Computed properties of CaLaGa4 (F-43m)

This crystal was built from CaLaAl4 (F-43m) by replacing Al by Ga.

How was it computed?
Our DFT code relaxed the cell in r2SCAN, with our DFT code's soft PAW datasets, plane waves to 500 eV, Gaussian smearing of 0.1 eV. A copy was also relaxed with the hybrid HSE06 (our DFT code), PBEsol (our DFT code) and the machine-learned potential MACE-MPA-0.

Computing times, on virtual CPUs of a shared AMD EPYC server
Method | k-points | One run
r2SCAN (our DFT code) | 8×8×8 | 45 s on 1 CPU
r2SCAN (VASP) | 8×8×8 | not given
PBEsol (our DFT code) | 8×8×8 | 22 s on 1 CPU
r2SCAN+SOC (our DFT code) | 8×8×8 | 63 s on 1 CPU
mBEEF (VASP) | 8×8×8 | not given
HSE06 (our DFT code) | 7×7×7 | 35 s on 6 CPUs
MACE-MPA-0 | n/a | under 1 s on 1 CPU
One run is the wall time to compute the 6-atom cell from scratch, at fixed geometry with those k-points, plus any analysis of its bands, orbitals and charges, which differs between methods.

HSE06 tends to make a metal's bands too wide and its moments too large, so a GGA is often nearer to measurement. The density of states is a broadened average over interpolated bands, and can be 20% or more from the value at the Fermi level itself.

Where are the atoms?
The crystal is cubic (F-43m). Its primitive cell in extended XYZ format, in Å:
6
Lattice="0 3.9819 3.9819 3.9819 0 3.9819 3.9819 3.9819 0" pbc="T T T"
Ga 4.977 2.987 4.977
Ga 4.977 4.977 2.987
Ga 2.987 2.987 2.987
Ga 2.987 4.977 4.977
Ca 0 0 0
La 5.973 5.973 5.973

What does the calculation predict?
Property | r2SCAN | HSE06 | PBEsol | MACE-MPA-0
Formation energy (eV/atom) | −0.546 | −0.534 | −0.540 | −0.517
Volume per atom (Å³) | 21.04 | 21.45 | 20.46 | 21.28
Bulk modulus (GPa) | n/a | 60 | 65 | 51
Density of states at E_F (states/eV per atom) | 0.53 | 0.48 | 0.55 | n/a
Shear modulus (GPa) | n/a | n/a | 34 | 27
Debye temperature from elasticity (K) | n/a | n/a | 283 | 254
Highest phonon at Γ (cm⁻¹) | n/a | 209 | 217 | 175

It has no band gap in r2SCAN, and the states at the Fermi level are mainly Ga p and La d. It has none in HSE06 either.

What is known of its stability?
At 0 K, PBEsol finds no imaginary vibration at the zone centre.